Computed properties of Sr3CaN2Br2 (R-3m)

Sr3CaN2Br2 was derived from Sr2NF (Fd-3m) by replacing 25% of the Sr by Ca in an ordered pattern, then replacing F by Br.

Method
The geometry is from r2SCAN (our DFT code, 500 eV cutoff) under symmetry constraints. Single-point runs followed with the hybrid HSE06 (Quantum ESPRESSO). Values from PBEsol (our DFT code) and the machine-learned potential SevenNet-0 follow a separate relaxation.

Computing times, on virtual CPUs of a shared Intel Xeon server
Method | k-points | One run
r2SCAN (our DFT code) | 4×4×4 | 1.9 min on 1 CPU
PBEsol (our DFT code) | 4×4×4 | 74 s on 1 CPU
TASK (VASP) | 4×4×4 | not given
r2SCAN+D3(BJ) (our DFT code) | 4×4×4 | 2.7 min on 2 CPUs
DSH (VASP) | 2×2×2 | not given
HSE06 (Quantum ESPRESSO) | 2×2×2 | not given
SevenNet-0 | n/a | under 1 s on 1 CPU
One run is the wall time to compute the 16-atom cell from scratch, at fixed geometry with those k-points, plus any analysis of its bands, orbitals and charges, which differs between methods. One run of DSH (VASP) leaves out the run for its permittivity.

The formation energy's elemental references include the Br2 molecule.

Properties
Band gap (eV): r2SCAN gives 1.61, HSE06 gives 2.18, PBEsol gives 1.19
Formation energy (eV/atom): r2SCAN gives −1.505, PBEsol gives −1.366, SevenNet-0 gives −1.313
Volume per atom (Å³): r2SCAN gives 23.36, PBEsol gives 22.65, SevenNet-0 gives 23.97
Bulk modulus (GPa): PBEsol gives 56, SevenNet-0 gives 47
Harmonic-mean electron mass (m_e): r2SCAN gives 0.475, PBEsol gives 0.437
Harmonic-mean hole mass (m_e): PBEsol gives 2.13
Mean electronic permittivity: r2SCAN gives 4.78

In r2SCAN the gap is direct; the valence edge is mainly N p. The hybrid DSH in the program VASP disagrees on the band gap, giving 2.99 eV.

Stability
At 0 K, r2SCAN finds a vibration that is very soft or unstable.

Structure
The crystal is trigonal, R-3m (No. 166, hexagonal axes), with a = 8.058 Å, c = 19.944 Å. Its sites are N 9d (0, 1/2, 1/2), 3a (0, 0, 0); Br 9e (0, 1/2, 0), 3b (0, 0, 1/2); Sr 18h (0.1406, 0.2813, 0.0896); Ca 6c (0, 0, 0.2252).